Relaxed structures: CdSn2S3

Sheets with different numbers of (010) layers were taken from layered CdSn2S3, stacked as in the bulk. Indices refer to the conventional cell of the ordered crystal (Imm2). Each sheet stands free in vacuum, and its atoms and in-plane lattice relaxed.

A sheet of CdSn2S3 (Imm2), 1 layer, relaxed in rVV10 (VASP):
6
Lattice="4.0798 0 0 0 4.4972 0 0 0 18.4448" pbc="T T F"
Sn 2.04 2.111 6.565
S 0 3.859 6.725
S 2.04 1.66 9.222
Cd 0 4.451 9.222
S 0 3.859 11.72
Sn 2.04 2.111 11.879

A sheet of CdSn2S3 (Imm2), 1 layer, relaxed in r2SCAN+rVV10 (our DFT code) (doubtful: it relaxed to a cell whose proportions differ from the given one's by over 8%):
6
Lattice="3.9 0 0 0 4.8323 0 0 0 18.4448" pbc="T T F"
Sn 1.95 2.344 6.662
S 0 4.053 6.86
Cd 0 0.034 9.222
S 1.95 1.735 9.222
S 0 4.053 11.585
Sn 1.95 2.344 11.782

A sheet of CdSn2S3 (Imm2), 1 layer, relaxed in LDA (SIESTA) (doubtful: it relaxed to a cell whose proportions differ from the given one's by over 8%):
6
Lattice="3.9886 0 0 0 3.9869 0 0 0 18.4448" pbc="T T F"
Sn 1.994 1.687 6.538
S 0 3.646 6.693
S 1.994 1.658 9.222
Cd 0 3.679 9.222
S 0 3.646 11.752
Sn 1.994 1.687 11.907

A sheet of CdSn2S3 (Imm2), 2 layers, relaxed in rVV10 (VASP):
12
Lattice="4.1142 0 0 0 4.3388 0 0 0 26.9804" pbc="T T F"
Sn 2.057 1.984 6.541
S 0 3.735 6.755
S 2.057 1.666 9.219
Cd 0 4.283 9.273
S 0 3.792 11.886
Sn 2.057 1.955 11.962
Sn 0 4.125 15.019
S 2.057 1.622 15.095
Cd 2.057 2.113 17.708
S 0 3.835 17.761
S 2.057 1.566 20.226
Sn 0 4.153 20.439

A sheet of CdSn2S3 (Imm2), 2 layers, relaxed in r2SCAN+rVV10 (our DFT code):
12
Lattice="3.9477 0 0 0 4.6076 0 0 0 26.9804" pbc="T T F"
Sn 1.974 2.197 6.656
S 0 3.897 6.878
S 1.974 1.701 9.247
Cd 0 0.008 9.279
S 0 3.912 11.712
Sn 1.974 2.17 11.863
Sn 0 4.474 15.117
S 1.974 1.609 15.269
Cd 1.974 2.312 17.701
S 0 4.005 17.734
S 1.974 1.593 20.102
Sn 0 4.501 20.324

A sheet of CdSn2S3 (Imm2), 2 layers, relaxed in LDA (SIESTA) (doubtful):
12
Lattice="3.9946 0 0 0 3.9944 0 0 0 26.9804" pbc="T T F"
Sn 1.997 1.681 6.632
S 0 3.667 6.841
S 1.997 1.671 9.313
Cd 0 3.666 9.363
Sn 1.997 1.674 12.04
S 0 3.672 12.004
Sn 0 3.672 14.941
S 1.997 1.675 14.976
Cd 1.997 1.669 17.618
S 0 3.668 17.668
S 1.997 1.67 20.139
Sn 0 3.679 20.348
